Relaxed structures: K2HgTe2

Films of K2HgTe2 with (010) faces were cut to different thicknesses. Each has the bulk's composition, and bare surfaces. Indices refer to the conventional cell of the ordered crystal (C2/m). The in-plane lattice was held at the bulk's, and all atoms relaxed.

K2HgTe2 (C2/m), relaxed in r2SCAN:
{"group": "C2/m", "cell": {"a": 7.282, "b": 7.117, "c": 8.86, "beta": 106.45}, "sites": [["Hg", "2a", 0, 0, 0], ["K", "4i", 0.2359, 0.5, 0.3069], ["Te", "4i", 0.2394, 0, 0.2827]]}

K2HgTe2 (C2/m), relaxed in r2SCAN+D3(BJ)-ATM (doubtful: it relaxed to a cell whose proportions differ from the given one's by over 8%):
{"group": "C2/m", "cell": {"a": 7.27, "b": 7.035, "c": 8.601, "beta": 106.06}, "sites": [["Hg", "2a", 0, 0, 0], ["K", "4i", 0.2438, 0.5, 0.3037], ["Te", "4i", 0.2463, 0.5, 0.7176]]}

The (010) surface of K2HgTe2 (C2/m), 3.5 Å film, relaxed in HSE06:
5
Lattice="9.3612 0.1815 0 -2.4056 6.8238 0 0 0 13" pbc="T T F"
K 2.614 1.432 6.5
Te 5.916 2.268 6.5
Hg -1.203 3.412 6.5
Te 1.039 4.737 6.5
K 4.341 5.573 6.5

The (010) surface of K2HgTe2 (C2/m), 3.5 Å film, relaxed in PBEsol:
5
Lattice="8.9092 0.0022 0 -2.4294 6.7585 0 0 0 13" pbc="T T F"
K 2.255 1.498 6.5
Te 5.589 1.865 6.5
Hg -1.215 3.379 6.5
Te 0.89 4.895 6.5
K 4.224 5.262 6.5

The (010) surface of K2HgTe2 (C2/m), 3.5 Å film, relaxed in r2SCAN:
5
Lattice="8.8697 0.231 0 -2.245 6.9215 0 0 0 13" pbc="T T F"
K 2.308 1.608 6.5
Te 5.683 2.102 6.5
Hg -1.123 3.461 6.5
Te 0.941 5.051 6.5
K 4.317 5.544 6.5

The (010) surface of K2HgTe2 (C2/m), 3.5 Å film, relaxed in r2SCAN+D3(BJ)-ATM:
5
Lattice="8.6065 0.2179 0 -2.1871 6.9287 0 0 0 13" pbc="T T F"
K 2.151 1.649 6.5
Te 5.535 1.993 6.5
Hg -1.094 3.464 6.5
Te 0.884 5.154 6.5
K 4.269 5.497 6.5

The (010) surface of K2HgTe2 (C2/m), 7.0 Å film, relaxed in HSE06:
10
Lattice="9.3612 0.1815 0 -2.4056 6.8238 0 0 0 16.5174" pbc="T T F"
Te 5.949 2.205 6.37
Hg -1.203 3.412 6.394
Te 1.007 4.801 6.37
K 2.497 1.46 6.615
K 4.459 5.545 6.615
K 5.662 2.133 9.903
K 1.294 4.872 9.903
Hg 0 0 10.124
Te 2.209 1.389 10.147
Te 4.746 5.616 10.147

The (010) surface of K2HgTe2 (C2/m), 7.0 Å film, relaxed in PBEsol:
10
Lattice="8.9092 0.0022 0 -2.4294 6.7585 0 0 0 16.5174" pbc="T T F"
Te 5.634 1.792 6.391
Hg -1.215 3.379 6.427
Te 0.846 4.969 6.391
K 2.178 1.555 6.648
K 4.301 5.206 6.648
K 5.516 1.826 9.869
K 0.964 4.934 9.869
Hg 0 0 10.09
Te 2.06 1.59 10.126
Te 4.42 5.171 10.126

The (010) surface of K2HgTe2 (C2/m), 7.0 Å film, relaxed in r2SCAN:
10
Lattice="8.8697 0.231 0 -2.245 6.9215 0 0 0 16.5174" pbc="T T F"
Te 5.721 2.045 6.399
Te 0.903 5.107 6.399
Hg -1.123 3.461 6.453
K 2.235 1.643 6.596
K 4.39 5.509 6.596
K 5.512 2.049 9.922
K 1.112 5.104 9.922
Hg 0 0 10.064
Te 2.026 1.647 10.119
Te 4.599 5.506 10.119

The (010) surface of K2HgTe2 (C2/m), 7.0 Å film, relaxed in r2SCAN+D3(BJ)-ATM:
10
Lattice="8.6065 0.2179 0 -2.1871 6.9287 0 0 0 16.5174" pbc="T T F"
Te 5.58 1.935 6.425
Te 0.839 5.212 6.425
Hg -1.094 3.464 6.494
K 2.105 1.693 6.587
K 4.315 5.453 6.587
K 5.408 1.989 9.93
K 1.011 5.158 9.93
Hg 0 0 10.023
Te 1.933 1.747 10.093
Te 4.487 5.399 10.093

The (010) surface of K2HgTe2 (C2/m), 10.6 Å film, relaxed in HSE06:
15
Lattice="9.3612 0.1815 0 -2.4056 6.8238 0 0 0 20.0348" pbc="T T F"
Te 5.966 2.18 6.393
Hg -1.203 3.412 6.39
Te 0.99 4.825 6.393
K 2.522 1.491 6.517
K 4.434 5.514 6.517
Hg 0 0 10.017
Te 2.18 1.437 10.017
K 5.76 2.116 10.017
K 1.195 4.889 10.017
Te 4.775 5.569 10.017
K 2.522 1.491 13.518
K 4.434 5.514 13.518
Te 5.966 2.18 13.642
Hg -1.203 3.412 13.645
Te 0.99 4.825 13.642

The (010) surface of K2HgTe2 (C2/m), 10.6 Å film, relaxed in r2SCAN:
15
Lattice="8.8697 0.231 0 -2.245 6.9215 0 0 0 20.0348" pbc="T T F"
Te 5.733 2.031 6.428
Te 0.892 5.122 6.428
K 2.249 1.66 6.518
Hg -1.123 3.461 6.474
K 4.376 5.493 6.518
Hg 0 0 10.017
Te 1.99 1.694 10.017
K 5.567 2.018 10.017
K 1.058 5.134 10.017
Te 4.634 5.458 10.017
K 2.249 1.66 13.516
K 4.376 5.493 13.516
Te 5.733 2.031 13.606
Hg -1.123 3.461 13.561
Te 0.892 5.122 13.606

The (010) surface of K2HgTe2 (C2/m), 10.6 Å film, relaxed in r2SCAN+D3(BJ)-ATM:
15
Lattice="8.6065 0.2179 0 -2.1871 6.9287 0 0 0 20.0348" pbc="T T F"
K 2.113 1.706 6.535
Te 5.591 1.922 6.468
Hg -1.094 3.464 6.548
Te 0.829 5.224 6.468
K 4.307 5.441 6.535
Hg 0 0 10.017
Te 1.886 1.802 10.017
K 5.436 1.943 10.017
K 0.983 5.204 10.017
Te 4.533 5.345 10.017
K 2.113 1.706 13.5
Hg -1.094 3.464 13.487
K 4.307 5.441 13.5
Te 5.591 1.922 13.567
Te 0.829 5.224 13.567

The (010) surface of K2HgTe2 (C2/m), 14.1 Å film, relaxed in HSE06:
20
Lattice="9.3612 0.1815 0 -2.4056 6.8238 0 0 0 23.5522" pbc="T T F"
Te 5.969 2.173 6.34
Hg -1.203 3.412 6.349
Te 0.987 4.832 6.34
K 2.513 1.497 6.507
K 4.443 5.508 6.507
K 5.74 2.092 9.94
K 1.216 4.913 9.94
Hg 0 0 10
Te 2.17 1.452 10.02
Te 4.786 5.553 10.02
Te 5.989 2.141 13.532
Te 0.967 4.864 13.532
K 2.418 1.501 13.612
Hg -1.203 3.412 13.552
K 4.537 5.504 13.612
K 5.645 2.096 17.045
K 1.31 4.909 17.045
Hg 0 0 17.203
Te 2.189 1.421 17.212
Te 4.766 5.585 17.212

The (010) surface of K2HgTe2 (C2/m), 14.1 Å film, relaxed in PBEsol:
20
Lattice="8.9092 0.0022 0 -2.4294 6.7585 0 0 0 23.5522" pbc="T T F"
Te 5.644 1.778 6.431
Te 0.836 4.983 6.431
Hg -1.215 3.379 6.463
K 2.187 1.571 6.602
K 4.292 5.189 6.602
K 5.56 1.777 9.962
K 0.919 4.983 9.962
Hg 0 0 10.058
Te 2.018 1.649 10.065
Te 4.462 5.111 10.065
Te 5.677 1.732 13.487
Hg -1.215 3.379 13.494
Te 0.803 5.028 13.487
K 2.134 1.604 13.591
K 4.346 5.157 13.591
K 5.507 1.81 16.95
K 0.973 4.951 16.95
Hg 0 0 17.089
Te 2.05 1.604 17.121
Te 4.43 5.157 17.121

The (010) surface of K2HgTe2 (C2/m), 14.1 Å film, relaxed in r2SCAN:
20
Lattice="8.8697 0.231 0 -2.245 6.9215 0 0 0 23.5522" pbc="T T F"
Te 5.733 2.029 6.387
Hg -1.123 3.461 6.442
Te 0.891 5.123 6.387
K 2.243 1.661 6.519
K 4.381 5.492 6.519
Hg 0 0 10.024
Te 1.983 1.704 10.028
K 5.557 2.006 9.959
K 1.068 5.146 9.959
Te 4.642 5.449 10.028
Te 5.764 1.988 13.524
Hg -1.123 3.461 13.528
Te 0.86 5.164 13.524
K 2.19 1.686 13.593
K 4.434 5.467 13.593
K 5.504 2.031 17.034
K 1.121 5.122 17.034
Hg 0 0 17.11
Te 2.014 1.663 17.165
Te 4.611 5.49 17.165

The (010) surface of K2HgTe2 (C2/m), 14.1 Å film, relaxed in r2SCAN+D3(BJ)-ATM:
20
Lattice="8.6065 0.2179 0 -2.1871 6.9287 0 0 0 23.5522" pbc="T T F"
Te 5.589 1.924 6.448
Te 0.831 5.223 6.448
Hg -1.094 3.464 6.535
K 2.108 1.705 6.554
K 4.311 5.442 6.554
Te 1.881 1.809 10.044
K 5.431 1.935 9.982
K 0.989 5.211 9.982
Te 4.538 5.338 10.044
Hg 0 0 10.059
Te 5.632 1.874 13.508
Hg -1.094 3.464 13.493
Te 0.787 5.273 13.508
K 2.082 1.747 13.57
K 4.337 5.4 13.57
Hg 0 0 17.017
K 5.405 1.978 16.998
K 1.015 5.169 16.998
Te 1.924 1.758 17.104
Te 4.495 5.388 17.104
